Relaxed structures: TiNbRu2

Films of TiNbRu2 with (110) faces were cut to different thicknesses. Each has the bulk's composition, and bare surfaces. The in-plane lattice was held at the bulk's, and all atoms relaxed.

The (110) surface of TiNbRu2 (P4/mmm), 4.3 Å film, relaxed in r2SCAN:
16
Lattice="12.7511 0 0 0 4.3486 0 0 0 15.1543" pbc="T T F"
Ti 1.538 2.174 6.528
Nb 4.731 2.174 6.459
Nb 8.02 2.174 6.459
Ti 11.213 2.174 6.528
Ru 0 0 6.643
Ru 3.193 0 6.648
Ru 9.558 0 6.648
Ru 6.376 0 6.668
Ru 0 2.174 8.511
Ru 3.193 2.174 8.507
Ru 6.376 2.174 8.487
Ru 9.558 2.174 8.507
Ti 1.538 0 8.626
Ti 11.213 0 8.626
Nb 4.731 0 8.696
Nb 8.02 0 8.696

The (110) surface of TiNbRu2 (P4/mmm), 4.3 Å film, relaxed in PBEsol:
16
Lattice="12.6994 0 0 0 4.3157 0 0 0 15.1543" pbc="T T F"
Ti 1.534 2.158 6.531
Nb 4.713 2.158 6.464
Nb 7.987 2.158 6.464
Ti 11.165 2.158 6.531
Ru 0 0 6.652
Ru 3.174 0 6.655
Ru 6.35 0 6.673
Ru 9.525 0 6.655
Ru 0 2.158 8.502
Ru 3.174 2.158 8.499
Ru 6.35 2.158 8.481
Ru 9.525 2.158 8.499
Ti 1.534 0 8.623
Ti 11.165 0 8.623
Nb 4.713 0 8.69
Nb 7.987 0 8.69

The (110) surface of TiNbRu2 (P4/mmm), 6.5 Å film, relaxed in r2SCAN:
24
Lattice="12.7511 0 0 0 4.3486 0 0 0 17.3086" pbc="T T F"
Nb 4.726 2.174 6.345
Nb 8.025 2.174 6.345
Ti 1.563 2.174 6.472
Ti 11.188 2.174 6.472
Ru 0 0 6.632
Ru 3.18 0 6.619
Ru 6.376 0 6.619
Ru 9.571 0 6.619
Ti 1.542 0 8.654
Nb 4.743 0 8.654
Nb 8.009 0 8.654
Ti 11.21 0 8.654
Ru 0 2.174 8.654
Ru 3.198 2.174 8.654
Ru 6.376 2.174 8.654
Ru 9.553 2.174 8.654
Ru 0 0 10.677
Ru 3.18 0 10.69
Ru 6.376 0 10.689
Ru 9.571 0 10.69
Ti 1.563 2.174 10.837
Ti 11.188 2.174 10.837
Nb 4.726 2.174 10.964
Nb 8.025 2.174 10.964

The (110) surface of TiNbRu2 (P4/mmm), 6.5 Å film, relaxed in PBEsol:
24
Lattice="12.6994 0 0 0 4.3157 0 0 0 17.3086" pbc="T T F"
Nb 4.713 2.158 6.374
Nb 7.986 2.158 6.374
Ti 1.553 2.158 6.487
Ti 11.147 2.158 6.487
Ru 0 0 6.642
Ru 3.163 0 6.625
Ru 6.35 0 6.624
Ru 9.536 0 6.625
Ti 1.536 0 8.654
Nb 4.72 0 8.654
Nb 7.979 0 8.654
Ti 11.163 0 8.654
Ru 0 2.158 8.654
Ru 3.169 2.158 8.654
Ru 6.35 2.158 8.654
Ru 9.53 2.158 8.654
Ru 0 0 10.666
Ru 3.163 0 10.684
Ru 6.35 0 10.685
Ru 9.536 0 10.684
Ti 1.553 2.158 10.821
Ti 11.147 2.158 10.821
Nb 4.713 2.158 10.935
Nb 7.986 2.158 10.935

The (110) surface of TiNbRu2 (P4/mmm), 8.6 Å film, relaxed in r2SCAN:
32
Lattice="12.7511 0 0 0 4.3486 0 0 0 19.4629" pbc="T T F"
Nb 4.733 2.174 6.288
Nb 8.018 2.174 6.288
Ti 1.574 2.174 6.432
Ti 11.177 2.174 6.432
Ru 0 0 6.646
Ru 3.183 0 6.608
Ru 6.376 0 6.6
Ru 9.568 0 6.608
Ti 1.536 0 8.608
Nb 4.73 0 8.578
Nb 8.021 0 8.578
Ti 11.215 0 8.608
Ru 0 2.174 8.648
Ru 3.166 2.174 8.629
Ru 6.376 2.174 8.607
Ru 9.585 2.174 8.629
Ru 0 0 10.815
Ru 3.166 0 10.834
Ru 9.585 0 10.834
Ru 6.376 0 10.856
Ti 1.536 2.174 10.855
Nb 4.73 2.174 10.885
Nb 8.021 2.174 10.885
Ti 11.215 2.174 10.855
Ru 0 2.174 12.817
Ru 3.183 2.174 12.855
Ru 6.376 2.174 12.863
Ru 9.568 2.174 12.855
Ti 1.574 0 13.031
Ti 11.177 0 13.031
Nb 4.733 0 13.175
Nb 8.018 0 13.175

The (110) surface of TiNbRu2 (P4/mmm), 8.6 Å film, relaxed in PBEsol:
32
Lattice="12.6994 0 0 0 4.3157 0 0 0 19.4629" pbc="T T F"
Nb 4.724 2.158 6.342
Nb 7.975 2.158 6.342
Ti 1.568 2.158 6.46
Ti 11.131 2.158 6.46
Ru 3.165 0 6.62
Ru 6.35 0 6.602
Ru 9.534 0 6.62
Ru 0 0 6.661
Ti 1.531 0 8.619
Nb 4.711 0 8.598
Nb 7.989 0 8.598
Ti 11.169 0 8.619
Ru 3.132 2.158 8.635
Ru 6.35 2.158 8.606
Ru 9.567 2.158 8.635
Ru 0 2.158 8.655
Ru 0 0 10.808
Ru 3.132 0 10.828
Ru 9.567 0 10.828
Ti 1.531 2.158 10.844
Ti 11.169 2.158 10.844
Ru 6.35 0 10.857
Nb 4.711 2.158 10.865
Nb 7.989 2.158 10.865
Ru 0 2.158 12.802
Ru 3.165 2.158 12.843
Ru 9.534 2.158 12.843
Ru 6.35 2.158 12.86
Ti 1.568 0 13.003
Ti 11.131 0 13.003
Nb 4.724 0 13.121
Nb 7.975 0 13.121

The (110) surface of TiNbRu2 (P4/mmm), 10.8 Å film, relaxed in r2SCAN:
40
Lattice="12.7511 0 0 0 4.3486 0 0 0 21.6172" pbc="T T F"
Nb 4.728 2.174 6.262
Nb 8.023 2.174 6.262
Ti 1.566 2.174 6.394
Ti 11.185 2.174 6.394
Ru 0 0 6.636
Ru 3.18 0 6.594
Ru 6.376 0 6.576
Ru 9.571 0 6.594
Ti 1.535 0 8.586
Nb 4.73 0 8.558
Nb 8.021 0 8.558
Ti 11.216 0 8.586
Ru 0 2.174 8.649
Ru 3.145 2.174 8.619
Ru 6.376 2.174 8.573
Ru 9.606 2.174 8.619
Ru 0 0 10.809
Ru 3.135 0 10.809
Ru 6.376 0 10.809
Ru 9.616 0 10.809
Ti 1.541 2.174 10.809
Nb 4.734 2.174 10.809
Nb 8.017 2.174 10.809
Ti 11.21 2.174 10.809
Ti 1.535 0 13.031
Ti 11.216 0 13.031
Ru 0 2.174 12.969
Ru 3.145 2.174 12.998
Ru 6.376 2.174 13.044
Ru 9.606 2.174 12.998
Nb 4.73 0 13.059
Nb 8.021 0 13.059
Ru 0 0 14.982
Ru 3.18 0 15.024
Ru 6.376 0 15.041
Ru 9.571 0 15.024
Ti 1.566 2.174 15.223
Ti 11.185 2.174 15.223
Nb 4.728 2.174 15.355
Nb 8.023 2.174 15.355

The (110) surface of TiNbRu2 (P4/mmm), 10.8 Å film, relaxed in PBEsol:
40
Lattice="12.6994 0 0 0 4.3157 0 0 0 21.6172" pbc="T T F"
Nb 4.712 2.158 6.322
Nb 7.988 2.158 6.322
Ti 1.562 2.158 6.435
Ti 11.137 2.158 6.435
Ru 3.164 0 6.619
Ru 6.35 0 6.608
Ru 9.535 0 6.619
Ru 0 0 6.656
Ti 1.529 0 8.606
Nb 4.71 0 8.599
Nb 7.99 0 8.599
Ti 11.171 0 8.606
Ru 3.116 2.158 8.63
Ru 6.35 2.158 8.587
Ru 9.584 2.158 8.63
Ru 0 2.158 8.658
Ru 0 0 10.809
Ru 3.096 0 10.809
Ru 6.35 0 10.809
Ru 9.604 0 10.809
Ti 1.532 2.158 10.809
Nb 4.709 2.158 10.809
Nb 7.991 2.158 10.809
Ti 11.167 2.158 10.809
Ti 1.529 0 13.011
Nb 4.71 0 13.018
Nb 7.99 0 13.018
Ti 11.171 0 13.011
Ru 0 2.158 12.96
Ru 3.116 2.158 12.987
Ru 6.35 2.158 13.03
Ru 9.584 2.158 12.987
Ru 0 0 14.962
Ru 3.164 0 14.999
Ru 6.35 0 15.009
Ru 9.535 0 14.999
Ti 1.562 2.158 15.183
Ti 11.137 2.158 15.183
Nb 4.712 2.158 15.295
Nb 7.988 2.158 15.295
